Relaxed structures: ScTiN

Films of ScTiN with (100) faces were cut to different thicknesses. Each has the bulk's composition, and bare surfaces. Indices refer to the conventional cell of the ordered crystal (Pnma). The in-plane lattice was held at the bulk's, and all atoms relaxed.

ScTiN (Pnma), relaxed in r2SCAN+D3(BJ):
{"group": "Pnma", "cell": {"a": 5.308, "b": 3.142, "c": 10.088}, "sites": [["N", "4c", 0.2422, 0.25, 0.5031], ["Sc", "4c", 0.0841, 0.25, 0.8761], ["Ti", "4c", 0.0809, 0.75, 0.607]]}

The (100) surface of ScTiN (Pnma), 5.3 Å film, relaxed in r2SCAN:
12
Lattice="3.1568 0 0 0 10.1587 0 0 0 17.44" pbc="T T F"
Sc 0.789 9.469 6.419
Ti 2.368 6.799 7.207
N 2.368 0.406 7.41
N 0.789 5.568 7.375
Sc 2.368 4.071 7.897
Ti 0.789 1.157 8.537
Ti 2.368 9.002 8.903
Sc 0.789 6.087 9.543
N 0.789 9.753 10.03
N 2.368 4.59 10.065
Ti 0.789 3.359 10.233
Sc 2.368 0.69 11.021

The (100) surface of ScTiN (Pnma), 5.3 Å film, relaxed in PBEsol:
12
Lattice="3.1302 0 0 0 10.0787 0 0 0 17.44" pbc="T T F"
Sc 0.783 9.406 6.432
Ti 2.348 6.742 7.215
N 2.348 0.407 7.42
N 0.783 5.515 7.384
Sc 2.348 4.032 7.902
Ti 0.783 1.148 8.545
Ti 2.348 8.931 8.895
Sc 0.783 6.047 9.538
N 0.783 9.672 10.02
N 2.348 4.563 10.056
Ti 0.783 3.336 10.225
Sc 2.348 0.672 11.008

The (100) surface of ScTiN (Pnma), 5.3 Å film, relaxed in r2SCAN+D3(BJ):
12
Lattice="3.1418 0 0 0 10.0862 0 0 0 17.44" pbc="T T F"
Sc 0.785 9.427 6.409
Ti 2.356 6.75 7.189
N 2.356 0.43 7.409
N 0.785 5.516 7.371
Sc 2.356 4.026 7.903
Ti 0.785 1.153 8.555
Ti 2.356 8.933 8.885
Sc 0.785 6.06 9.537
N 0.785 9.657 10.031
N 2.356 4.57 10.069
Ti 0.785 3.336 10.251
Sc 2.356 0.659 11.031

The (100) surface of ScTiN (Pnma), 8.0 Å film, relaxed in r2SCAN:
18
Lattice="3.1568 0 0 0 10.1587 0 0 0 20.0918" pbc="T T F"
Sc 0.789 8.917 6.07
N 2.368 0.014 6.848
Ti 2.368 6.393 7.211
N 0.789 5.252 7.746
Ti 0.789 0.925 7.81
Sc 2.368 3.921 8.599
Ti 2.368 8.928 8.63
N 0.789 10.002 9.544
Sc 0.789 6.299 9.746
Sc 2.368 1.22 10.345
N 2.368 4.922 10.548
Ti 0.789 3.848 11.462
Sc 0.789 9 11.493
N 2.368 0.173 12.345
Ti 2.368 6.004 12.282
Ti 0.789 1.313 12.881
N 0.789 5.094 13.244
Sc 2.368 3.837 14.021

The (100) surface of ScTiN (Pnma), 8.0 Å film, relaxed in PBEsol:
18
Lattice="3.1302 0 0 0 10.0787 0 0 0 20.0918" pbc="T T F"
Sc 0.783 8.855 6.109
N 2.348 0.003 6.9
Ti 2.348 6.339 7.21
N 0.783 5.206 7.736
Ti 0.783 0.921 7.853
Sc 2.348 3.894 8.595
Ti 2.348 8.863 8.674
N 0.783 9.923 9.566
Sc 0.783 6.246 9.727
Sc 2.348 1.207 10.364
N 2.348 4.884 10.526
Ti 0.783 3.823 11.418
Sc 0.783 8.934 11.496
Ti 2.348 5.96 12.238
N 2.348 0.167 12.356
Ti 0.783 1.299 12.882
N 0.783 5.043 13.192
Sc 2.348 3.816 13.982

The (100) surface of ScTiN (Pnma), 8.0 Å film, relaxed in r2SCAN+D3(BJ):
18
Lattice="3.1418 0 0 0 10.0862 0 0 0 20.0918" pbc="T T F"
Sc 0.785 8.866 6.075
N 2.356 0.028 6.863
Ti 2.356 6.344 7.201
N 0.785 5.203 7.737
Ti 0.785 0.933 7.831
Sc 2.356 3.877 8.593
Ti 2.356 8.857 8.638
N 0.785 9.925 9.557
Sc 0.785 6.256 9.732
Sc 2.356 1.213 10.359
N 2.356 4.882 10.534
Ti 0.785 3.814 11.454
Sc 0.785 8.92 11.499
Ti 2.356 5.976 12.261
N 2.356 0.16 12.355
Ti 0.785 1.301 12.891
N 0.785 5.071 13.229
Sc 2.356 3.823 14.017

The (100) surface of ScTiN (Pnma), 10.6 Å film, relaxed in r2SCAN+D3(BJ):
24
Lattice="3.1418 0 0 0 10.0862 0 0 0 22.7435" pbc="T T F"
Sc 0.785 9.909 6.398
Ti 2.356 7.178 7.004
N 0.785 5.984 7.34
N 2.356 0.933 7.413
Sc 2.356 4.522 8.091
Ti 0.785 1.664 8.508
Ti 2.356 9.421 8.842
Sc 0.785 6.729 9.463
N 0.785 0.177 9.988
N 2.356 5.275 10.106
Ti 0.785 4.062 10.659
Sc 2.356 1.249 11.068
Sc 0.785 8.837 11.676
Ti 2.356 6.024 12.085
N 0.785 4.812 12.638
N 2.356 9.909 12.756
Sc 2.356 3.357 13.28
Ti 0.785 0.666 13.902
Ti 2.356 8.422 14.236
Sc 0.785 5.564 14.653
N 0.785 9.153 15.33
N 2.356 4.102 15.403
Ti 0.785 2.908 15.74
Sc 2.356 0.177 16.346
